Relaxed structures: AlBNP

In AlBNP, every Al atom was replaced by Ga or In. Each began in the structure of AlBNP, and the atoms and the lattice relaxed within its symmetry.

AlBNP (P-6m2), relaxed in PBE+D3(BJ) (Quantum ESPRESSO):
{"group": "P-6m2", "cell": {"a": 3.158, "c": 6.518}, "sites": [["Al", "1a", 0, 0, 0], ["B", "1b", 0, 0, 0.5], ["N", "1e", "2/3", "1/3", 0], ["P", "1d", "1/3", "2/3", 0.5]]}

GaBNP (P-6m2), relaxed in PBE+D3(BJ) (Quantum ESPRESSO):
{"group": "P-6m2", "cell": {"a": 3.202, "c": 6.72}, "sites": [["B", "1b", 0, 0, 0.5], ["Ga", "1a", 0, 0, 0], ["N", "1e", "2/3", "1/3", 0], ["P", "1d", "1/3", "2/3", 0.5]]}

InBNP (P-6m2), unstable to distortion according to a learned potential, relaxed in PBE+D3(BJ) (Quantum ESPRESSO):
{"group": "P-6m2", "cell": {"a": 3.416, "c": 6.781}, "sites": [["B", "1b", 0, 0, 0.5], ["In", "1a", 0, 0, 0], ["N", "1e", "2/3", "1/3", 0], ["P", "1d", "1/3", "2/3", 0.5]]}

GaBNP (P-6m2), held on the lattice of AlBNP, relaxed in PBE+D3(BJ) (Quantum ESPRESSO):
{"group": "P-6m2", "cell": {"a": 3.158, "c": 6.518}, "sites": [["B", "1b", 0, 0, 0.5], ["Ga", "1a", 0, 0, 0], ["N", "1e", "2/3", "1/3", 0], ["P", "1d", "1/3", "2/3", 0.5]]}
